TiGe2SiO8 (Cmmm)

TiGe2SiO8 was derived from SnGe2SiO8 (Cmmm; itself made from SiO2 by substitution) by replacing Sn by Ti.

Structure relaxed by r2SCAN in the program VASP. Also run on that structure: LAK (VASP). Relaxed separately: PBEsol (Quantum ESPRESSO) and the machine-learned potential MACE-MPA-0.

Computing times, on virtual CPUs of a shared Intel Xeon server
Method | k-points | One run
r2SCAN (VASP) | 6×6×5 | not given
r2SCAN (GPAW) | 6×6×5 | 2.4 min on 8 CPUs
PBEsol (Quantum ESPRESSO) | 6×6×5 | not given
LAK (VASP) | 6×6×5 | not given
MACE-MPA-0 | n/a | under 1 s on 1 CPU
One run is the wall time to compute the 12-atom cell from scratch, at fixed geometry with those k-points, plus any analysis of its bands, orbitals and charges, which differs between methods.

The crystal is orthorhombic (Cmmm). Its primitive cell in extended XYZ format, in Å:
12
Lattice="3.1235 0 3.0969 -3.1235 0 3.0969 0 -5.7208 0" pbc="T T T"
O 0 -4.183 1.911
O 1.944 0 3.097
O 0 -4.183 4.283
O -1.944 0 3.097
O 0 -1.537 1.911
O 1.851 -2.86 3.097
O 0 -1.537 4.283
O -1.851 -2.86 3.097
Si 0 -2.86 3.097
Ge 0 -4.254 0
Ge 0 -1.467 0
Ti 0 0 3.097

Ti has 6 O at 1.94 Å; Si has 6 O at 1.78 to 1.85 Å; Ge has 6 O at 1.88 to 1.91 Å.

Property | r2SCAN | PBEsol | MACE-MPA-0 | LAK
Band gap (eV) | 2.21 | 1.72 | n/a | 2.39
Formation energy (eV/atom) | −2.460 | −2.319 | −2.349 | n/a
Volume per atom (Å³) | 9.22 | 9.22 | 9.46 | n/a
Bulk modulus (GPa) | n/a | n/a | 219 | n/a
Harmonic-mean electron mass (m_e) | 1.443 | n/a | n/a | 1.546
Harmonic-mean hole mass (m_e) | 1.52 | n/a | n/a | 1.54

In r2SCAN the gap is indirect; the valence edge is mainly O p; the conduction edge is mainly Ti d.

At 0 K, MACE-MPA-0 finds no imaginary vibration in a supercell of 48 atoms.